Relaxed structures: LaPd2Ge2

In LaPd2Ge2, every Ge atom was replaced by Ga or As. Each began in the structure of LaPd2Ge2, and the atoms and the lattice relaxed within its symmetry.

LaPd2Ga2 (I4/mmm), unstable to distortion according to a learned potential, relaxed in PBEsol:
{"group": "I4/mmm", "cell": {"a": 4.356, "c": 10.096}, "sites": [["Ga", "4e", 0, 0, 0.3729], ["La", "2a", 0, 0, 0], ["Pd", "4d", 0, 0.5, 0.25]]}
